Relaxed structures: Bi2Te2Se

The amount of Sb in strained Bi2Te2Se was varied, by putting it in place of one Se atom in cells of 35 and 20 atoms. In each cell the atoms and the lattice normal to the strained plane relaxed.

Bi2Te2Se (R-3m), under -1% of biaxial strain in the (0001) plane (on the ordered crystal's own axes), relaxed in PBE+D3(BJ) (Quantum ESPRESSO):
{"group": "R-3m", "cell": {"a": 4.255, "c": 29.933}, "sites": [["Bi", "6c", 0, 0, 0.3951], ["Se", "3a", 0, 0, 0], ["Te", "6c", 0, 0, 0.2117]]}

Sb substituting for Se in Bi2Te2Se (R-3m), under -1% of biaxial strain in the (0001) plane (on the ordered crystal's own axes), 14.3% Sb, relaxed in PBE+D3(BJ) (Quantum ESPRESSO) (doubtful):
{"group": "R-3", "cell": {"a": 11.258, "c": 29.944}, "sites": [["Bi", "6c", 0, 0, 0.3962], ["Bi", "18f", 0.0471, 0.8085, 0.2712], ["Bi", "18f", 0.0488, 0.8079, 0.0626], ["Sb", "3a", 0, 0, 0], ["Se", "18f", 0.0472, 0.8098, 0.6666], ["Te", "6c", 0, 0, 0.2115], ["Te", "18f", 0.0481, 0.8102, 0.8778], ["Te", "18f", 0.054, 0.8161, 0.4571]]}

Sb substituting for Se in Bi2Te2Se (R-3m), under -1% of biaxial strain in the (0001) plane (on the ordered crystal's own axes), 25% Sb, relaxed in PBE+D3(BJ) (Quantum ESPRESSO) (doubtful):
{"group": "R-3m", "cell": {"a": 8.51, "c": 29.878}, "sites": [["Bi", "6c", 0, 0, 0.3954], ["Bi", "18h", 0.0038, 0.5019, 0.3966], ["Sb", "3a", 0, 0, 0], ["Se", "9e", 0, 0.5, 0], ["Te", "6c", 0, 0, 0.2059], ["Te", "18h", 0.0008, 0.5004, 0.2105]]}
